Relaxed structures: InAl4As2Sb3

A uniaxial stress strained InAl4As2Sb3 along [010]. Positive strain is tensile. Indices refer to the conventional cell of the ordered crystal (Cm). The atoms and the rest of the lattice relaxed, so that the only stress is the imposed one.

InAl4As2Sb3 (Cm), -2% uniaxial strain along [010], relaxed in HSE06:
{"group": "Cm", "cell": {"a": 14.148, "b": 4.188, "c": 10.519, "beta": 119.0}, "sites": [["Al", "2a", 0.2, 0, 0.8199], ["Al", "2a", 0.2973, 0.5, 0.1846], ["Al", "2a", 0.4144, 0, 0.617], ["Al", "2a", 0.4831, 0.5, 0.9745], ["As", "2a", 0.0049, 0, 0.7525], ["As", "2a", 0.2974, 0.5, 0.9493], ["In", "2a", 0.1031, 0.5, 0.3978], ["Sb", "2a", 0.0923, 0.5, 0.1257], ["Sb", "2a", 0.2159, 0, 0.579], ["Sb", "2a", 0.3916, 0, 0.3498]]}

InAl4As2Sb3 (Cm), -2% uniaxial strain along [010], relaxed in PBEsol:
{"group": "Cm", "cell": {"a": 14.112, "b": 4.185, "c": 10.491, "beta": 119.06}, "sites": [["Al", "2a", 0.1999, 0, 0.8204], ["Al", "2a", 0.2976, 0.5, 0.1844], ["Al", "2a", 0.4148, 0, 0.6174], ["Al", "2a", 0.4826, 0.5, 0.974], ["As", "2a", 0.0048, 0, 0.7525], ["As", "2a", 0.2972, 0.5, 0.9488], ["In", "2a", 0.1033, 0.5, 0.3977], ["Sb", "2a", 0.0922, 0.5, 0.1254], ["Sb", "2a", 0.216, 0, 0.5793], ["Sb", "2a", 0.3916, 0, 0.35]]}

InAl4As2Sb3 (Cm), -2% uniaxial strain along [010], relaxed in r2SCAN:
{"group": "Cm", "cell": {"a": 14.151, "b": 4.193, "c": 10.525, "beta": 119.01}, "sites": [["Al", "2a", 0.0172, 0, 0.0258], ["Al", "2a", 0.0852, 0.5, 0.3826], ["Al", "2a", 0.2027, 0, 0.8157], ["Al", "2a", 0.3, 0.5, 0.1799], ["As", "2a", 0.2027, 0, 0.0509], ["As", "2a", 0.495, 0.5, 0.2473], ["In", "2a", 0.3968, 0, 0.6022], ["Sb", "2a", 0.1086, 0.5, 0.6502], ["Sb", "2a", 0.2838, 0.5, 0.4207], ["Sb", "2a", 0.408, 0, 0.8747]]}

InAl4As2Sb3 (Cm), -1% uniaxial strain along [010], relaxed in HSE06:
{"group": "Cm", "cell": {"a": 14.132, "b": 4.231, "c": 10.499, "beta": 119.2}, "sites": [["Al", "2a", 0.0167, 0, 0.0251], ["Al", "2a", 0.0852, 0.5, 0.3827], ["Al", "2a", 0.2025, 0, 0.8151], ["Al", "2a", 0.2998, 0.5, 0.1797], ["As", "2a", 0.2029, 0, 0.0512], ["As", "2a", 0.4954, 0.5, 0.2479], ["In", "2a", 0.3963, 0, 0.6015], ["Sb", "2a", 0.1087, 0.5, 0.6508], ["Sb", "2a", 0.2842, 0.5, 0.4213], ["Sb", "2a", 0.4082, 0, 0.8748]]}

InAl4As2Sb3 (Cm), -1% uniaxial strain along [010], relaxed in PBEsol:
{"group": "Cm", "cell": {"a": 14.096, "b": 4.228, "c": 10.47, "beta": 119.28}, "sites": [["Al", "2a", 0.0172, 0, 0.0256], ["Al", "2a", 0.0848, 0.5, 0.3822], ["Al", "2a", 0.2022, 0, 0.8152], ["Al", "2a", 0.2999, 0.5, 0.1791], ["As", "2a", 0.2032, 0, 0.0517], ["As", "2a", 0.4955, 0.5, 0.2479], ["In", "2a", 0.3962, 0, 0.6015], ["Sb", "2a", 0.1087, 0.5, 0.6506], ["Sb", "2a", 0.2842, 0.5, 0.421], ["Sb", "2a", 0.4083, 0, 0.8752]]}

InAl4As2Sb3 (Cm), -1% uniaxial strain along [010], relaxed in r2SCAN:
{"group": "Cm", "cell": {"a": 14.136, "b": 4.235, "c": 10.506, "beta": 119.22}, "sites": [["Al", "2a", 0.2002, 0, 0.8205], ["Al", "2a", 0.2975, 0.5, 0.1847], ["Al", "2a", 0.4152, 0, 0.6177], ["Al", "2a", 0.483, 0.5, 0.9746], ["As", "2a", 0.0047, 0, 0.7523], ["As", "2a", 0.2969, 0.5, 0.9487], ["In", "2a", 0.1037, 0.5, 0.3985], ["Sb", "2a", 0.0916, 0.5, 0.1248], ["Sb", "2a", 0.2161, 0, 0.579], ["Sb", "2a", 0.3911, 0, 0.3492]]}

InAl4As2Sb3 (Cm), +1% uniaxial strain along [010], relaxed in HSE06:
{"group": "Cm", "cell": {"a": 14.102, "b": 4.316, "c": 10.46, "beta": 119.63}, "sites": [["Al", "2a", 0.2006, 0, 0.8212], ["Al", "2a", 0.2979, 0.5, 0.1857], ["Al", "2a", 0.4156, 0, 0.6181], ["Al", "2a", 0.4836, 0.5, 0.9756], ["As", "2a", 0.004, 0, 0.7514], ["As", "2a", 0.2964, 0.5, 0.9479], ["In", "2a", 0.1047, 0.5, 0.4], ["Sb", "2a", 0.0909, 0.5, 0.124], ["Sb", "2a", 0.2155, 0, 0.5781], ["Sb", "2a", 0.3908, 0, 0.348]]}

InAl4As2Sb3 (Cm), +1% uniaxial strain along [010], relaxed in PBEsol:
{"group": "Cm", "cell": {"a": 14.064, "b": 4.313, "c": 10.429, "beta": 119.75}, "sites": [["Al", "2a", 0.2005, 0, 0.8219], ["Al", "2a", 0.2982, 0.5, 0.1856], ["Al", "2a", 0.4161, 0, 0.6187], ["Al", "2a", 0.4831, 0.5, 0.9751], ["As", "2a", 0.0038, 0, 0.7512], ["As", "2a", 0.296, 0.5, 0.9472], ["In", "2a", 0.105, 0.5, 0.4], ["Sb", "2a", 0.0908, 0.5, 0.1236], ["Sb", "2a", 0.2156, 0, 0.5786], ["Sb", "2a", 0.3907, 0, 0.3482]]}

InAl4As2Sb3 (Cm), +1% uniaxial strain along [010], relaxed in r2SCAN:
{"group": "Cm", "cell": {"a": 14.107, "b": 4.321, "c": 10.467, "beta": 119.66}, "sites": [["Al", "2a", 0.2006, 0, 0.8214], ["Al", "2a", 0.2979, 0.5, 0.1853], ["Al", "2a", 0.416, 0, 0.6184], ["Al", "2a", 0.4833, 0.5, 0.9753], ["As", "2a", 0.0041, 0, 0.7516], ["As", "2a", 0.2963, 0.5, 0.9477], ["In", "2a", 0.1048, 0.5, 0.4], ["Sb", "2a", 0.0907, 0.5, 0.1237], ["Sb", "2a", 0.2158, 0, 0.5785], ["Sb", "2a", 0.3906, 0, 0.348]]}

InAl4As2Sb3 (Cm), +2% uniaxial strain along [010], relaxed in HSE06:
{"group": "Cm", "cell": {"a": 14.087, "b": 4.359, "c": 10.441, "beta": 119.86}, "sites": [["Al", "2a", 0.0162, 0, 0.0241], ["Al", "2a", 0.084, 0.5, 0.3816], ["Al", "2a", 0.2019, 0, 0.814], ["Al", "2a", 0.2992, 0.5, 0.1784], ["As", "2a", 0.2039, 0, 0.0526], ["As", "2a", 0.4963, 0.5, 0.249], ["In", "2a", 0.3947, 0, 0.5992], ["Sb", "2a", 0.1095, 0.5, 0.6525], ["Sb", "2a", 0.2846, 0.5, 0.4221], ["Sb", "2a", 0.4096, 0, 0.8765]]}

InAl4As2Sb3 (Cm), +2% uniaxial strain along [010], relaxed in PBEsol:
{"group": "Cm", "cell": {"a": 14.049, "b": 4.356, "c": 10.407, "beta": 120.0}, "sites": [["Al", "2a", 0.2008, 0, 0.8224], ["Al", "2a", 0.2984, 0.5, 0.1859], ["Al", "2a", 0.4166, 0, 0.6192], ["Al", "2a", 0.4832, 0.5, 0.9754], ["As", "2a", 0.0035, 0, 0.7508], ["As", "2a", 0.2956, 0.5, 0.9466], ["In", "2a", 0.1055, 0.5, 0.4008], ["Sb", "2a", 0.0903, 0.5, 0.1229], ["Sb", "2a", 0.2156, 0, 0.5784], ["Sb", "2a", 0.3905, 0, 0.3476]]}

InAl4As2Sb3 (Cm), +2% uniaxial strain along [010], relaxed in r2SCAN:
{"group": "Cm", "cell": {"a": 14.093, "b": 4.364, "c": 10.448, "beta": 119.9}, "sites": [["Al", "2a", 0.2008, 0, 0.8218], ["Al", "2a", 0.2981, 0.5, 0.1857], ["Al", "2a", 0.4163, 0, 0.6188], ["Al", "2a", 0.4835, 0.5, 0.9757], ["As", "2a", 0.0038, 0, 0.7512], ["As", "2a", 0.296, 0.5, 0.9473], ["In", "2a", 0.1053, 0.5, 0.4008], ["Sb", "2a", 0.0902, 0.5, 0.1231], ["Sb", "2a", 0.2157, 0, 0.5783], ["Sb", "2a", 0.3903, 0, 0.3474]]}

InAl4As2Sb3 (Cm), +2% uniaxial strain along [010], other dimensions held, relaxed in HSE06:
{"group": "Cm", "cell": {"a": 14.117, "b": 4.359, "c": 10.48, "beta": 119.41}, "sites": [["Al", "2a", 0.0159, 0, 0.0237], ["Al", "2a", 0.0843, 0.5, 0.3818], ["Al", "2a", 0.202, 0, 0.814], ["Al", "2a", 0.2993, 0.5, 0.1787], ["As", "2a", 0.2038, 0, 0.0524], ["As", "2a", 0.4962, 0.5, 0.2488], ["In", "2a", 0.3949, 0, 0.5993], ["Sb", "2a", 0.1094, 0.5, 0.6525], ["Sb", "2a", 0.2849, 0.5, 0.4226], ["Sb", "2a", 0.4093, 0, 0.8761]]}

InAl4As2Sb3 (Cm), +2% uniaxial strain along [010], other dimensions held, relaxed in PBEsol:
{"group": "Cm", "cell": {"a": 14.08, "b": 4.356, "c": 10.45, "beta": 119.51}, "sites": [["Al", "2a", 0.2007, 0, 0.822], ["Al", "2a", 0.2984, 0.5, 0.1859], ["Al", "2a", 0.4163, 0, 0.6188], ["Al", "2a", 0.4836, 0.5, 0.9758], ["As", "2a", 0.0036, 0, 0.751], ["As", "2a", 0.2959, 0.5, 0.9469], ["In", "2a", 0.1053, 0.5, 0.4007], ["Sb", "2a", 0.0905, 0.5, 0.1234], ["Sb", "2a", 0.2152, 0, 0.5778], ["Sb", "2a", 0.3905, 0, 0.3476]]}

InAl4As2Sb3 (Cm), +2% uniaxial strain along [010], other dimensions held, relaxed in r2SCAN:
{"group": "Cm", "cell": {"a": 14.122, "b": 4.364, "c": 10.487, "beta": 119.44}, "sites": [["Al", "2a", 0.2007, 0, 0.8215], ["Al", "2a", 0.298, 0.5, 0.1857], ["Al", "2a", 0.4161, 0, 0.6185], ["Al", "2a", 0.4838, 0.5, 0.976], ["As", "2a", 0.0039, 0, 0.7514], ["As", "2a", 0.2961, 0.5, 0.9475], ["In", "2a", 0.1052, 0.5, 0.4007], ["Sb", "2a", 0.0905, 0.5, 0.1235], ["Sb", "2a", 0.2154, 0, 0.5778], ["Sb", "2a", 0.3904, 0, 0.3475]]}
